Crystal record: In4Al2N5P (Cm)

The starting structure is that of InN (P6_3mc), with 1/6 of the N replaced by P and 1/3 of the In replaced by Al in one ordered arrangement.

Structure relaxed by PBEsol in the program VASP. Relaxed separately: the machine-learned potential PET-OMAD-S.

Computing times, on virtual CPUs of a shared server
Method | k-points | One run
PBEsol (VASP) | 9×5×9 | 2.2 min on 6 CPUs
r2SCAN+rVV10 (VASP) | 9×5×9 | 8.8 min on 12 CPUs
PET-OMAD-S | n/a | under 1 s on 1 CPU
One run is the wall time to compute the 12-atom cell from scratch, at fixed geometry with those k-points, plus any analysis of its bands, orbitals and charges, which differs between methods.

The density of states is a broadened average over interpolated bands, and can be 20% or more from the value at the Fermi level itself. The formation energy's elemental references include orthorhombic P.

The crystal is monoclinic (Cm). Its primitive cell in POSCAR format:
In4Al2N5P
1.0
0.6252 -3.3535 0.0001
0.1769 0.0331 5.775
-9.3094 -0.0005 0
N Al P In
5 2 1 4
Direct
0.5603 0.9102 0.1205
0.1165 0.3497 0.233
0.77 0.3797 0.54
0.8935 0.8865 0.787
0.4479 0.3981 0.8958
0.0989 0.0232 0.1978
0.2196 0.4319 0.4392
0.2085 0.833 0.417
0.5632 0.5202 0.1264
0.7865 0.0111 0.5729
0.8861 0.5137 0.7723
0.449 0.0227 0.8981

Property | PBEsol | PET-OMAD-S
Formation energy (eV/atom) | −0.329 | −0.322
Volume per atom (Å³) | 15.02 | 15.02
Bulk modulus (GPa) | n/a | 128
Density of states within 0.4 eV of E_F (states/eV per atom) | 0.06 | n/a

It has no band gap in PBEsol.

At 0 K, PET-OMAD-S finds no imaginary vibration in a supercell of 24 atoms.